Relaxed structures: Mo3Si

In Mo3Si, every Mo atom was replaced by Mn or Re. Each began in the structure of Mo3Si, and the atoms and the lattice relaxed within its symmetry.

Mo3Si (Pm-3n), relaxed in WC (GPAW):
{"group": "Pm-3n", "cell": {"a": 4.872}, "sites": [["Mo", "6c", 0, 0.5, 0.25], ["Si", "2a", 0, 0, 0]]}

Mo3Si (Pm-3n), relaxed in LAK (VASP):
{"group": "Pm-3n", "cell": {"a": 4.94}, "sites": [["Mo", "6c", 0, 0.5, 0.25], ["Si", "2a", 0, 0, 0]]}

Mo3Si (Pm-3n), relaxed in OFR2 (VASP):
{"group": "Pm-3n", "cell": {"a": 4.872}, "sites": [["Mo", "6c", 0, 0.5, 0.25], ["Si", "2a", 0, 0, 0]]}

Mo3Si (Pm-3n), relaxed in HSE06 (our DFT code):
{"group": "Pm-3n", "cell": {"a": 4.859}, "sites": [["Mo", "6c", 0, 0.5, 0.25], ["Si", "2a", 0, 0, 0]]}

Mo3Si (Pm-3n), relaxed in HISS (our DFT code):
{"group": "Pm-3n", "cell": {"a": 4.843}, "sites": [["Mo", "6c", 0, 0.5, 0.25], ["Si", "2a", 0, 0, 0]]}

Mn3Si (Pm-3n), spin-polarized, relaxed in LAK (VASP) (doubtful):
{"group": "Pm-3n", "cell": {"a": 4.958}, "sites": [["Mn", "6c", 0, 0.5, 0.25], ["Si", "2a", 0, 0, 0]]}

Mn3Si (Pm-3n), spin-polarized, relaxed in OFR2 (VASP) (doubtful):
{"group": "Pm-3n", "cell": {"a": 4.401}, "sites": [["Mn", "6c", 0, 0.5, 0.25], ["Si", "2a", 0, 0, 0]]}

Mn3Si (Pm-3n), spin-polarized, relaxed in HSE06 (our DFT code) (doubtful):
{"group": "Pm-3n", "cell": {"a": 4.981}, "sites": [["Mn", "6c", 0, 0.5, 0.25], ["Si", "2a", 0, 0, 0]]}

Mn3Si (Pm-3n), spin-polarized, relaxed in HISS (our DFT code) (doubtful):
{"group": "Pm-3n", "cell": {"a": 5.042}, "sites": [["Mn", "6c", 0, 0.5, 0.25], ["Si", "2a", 0, 0, 0]]}

Re3Si (Pm-3n), unstable to distortion according to a learned potential, relaxed in r2SCAN (our DFT code):
{"group": "Pm-3n", "cell": {"a": 4.839}, "sites": [["Re", "6c", 0, 0.5, 0.25], ["Si", "2a", 0, 0, 0]]}

Re3Si (Pm-3n), unstable to distortion according to a learned potential, relaxed in WC (GPAW):
{"group": "Pm-3n", "cell": {"a": 4.84}, "sites": [["Re", "6c", 0, 0.5, 0.25], ["Si", "2a", 0, 0, 0]]}

Re3Si (Pm-3n), unstable to distortion according to a learned potential, relaxed in LAK (VASP):
{"group": "Pm-3n", "cell": {"a": 4.864}, "sites": [["Re", "6c", 0, 0.5, 0.25], ["Si", "2a", 0, 0, 0]]}

Re3Si (Pm-3n), unstable to distortion according to a learned potential, relaxed in OFR2 (VASP):
{"group": "Pm-3n", "cell": {"a": 4.829}, "sites": [["Re", "6c", 0, 0.5, 0.25], ["Si", "2a", 0, 0, 0]]}

Re3Si (Pm-3n), unstable to distortion according to a learned potential, relaxed in HSE06 (our DFT code):
{"group": "Pm-3n", "cell": {"a": 4.822}, "sites": [["Re", "6c", 0, 0.5, 0.25], ["Si", "2a", 0, 0, 0]]}

Re3Si (Pm-3n), unstable to distortion according to a learned potential, relaxed in HISS (our DFT code):
{"group": "Pm-3n", "cell": {"a": 4.804}, "sites": [["Re", "6c", 0, 0.5, 0.25], ["Si", "2a", 0, 0, 0]]}

Mn3Si (Pm-3n), held on the lattice of Mo3Si, spin-polarized, relaxed in r2SCAN (our DFT code):
{"group": "Pm-3n", "cell": {"a": 4.885}, "sites": [["Mn", "6c", 0, 0.5, 0.25], ["Si", "2a", 0, 0, 0]]}

Mn3Si (Pm-3n), held on the lattice of Mo3Si, spin-polarized, relaxed in LAK (VASP):
{"group": "Pm-3n", "cell": {"a": 4.94}, "sites": [["Mn", "6c", 0, 0.5, 0.25], ["Si", "2a", 0, 0, 0]]}

Mn3Si (Pm-3n), held on the lattice of Mo3Si, spin-polarized, relaxed in OFR2 (VASP):
{"group": "Pm-3n", "cell": {"a": 4.872}, "sites": [["Mn", "6c", 0, 0.5, 0.25], ["Si", "2a", 0, 0, 0]]}

Mn3Si (Pm-3n), held on the lattice of Mo3Si, spin-polarized, relaxed in HSE06 (our DFT code):
{"group": "Pm-3n", "cell": {"a": 4.859}, "sites": [["Mn", "6c", 0, 0.5, 0.25], ["Si", "2a", 0, 0, 0]]}

Mn3Si (Pm-3n), held on the lattice of Mo3Si, spin-polarized, relaxed in HISS (our DFT code):
{"group": "Pm-3n", "cell": {"a": 4.843}, "sites": [["Mn", "6c", 0, 0.5, 0.25], ["Si", "2a", 0, 0, 0]]}
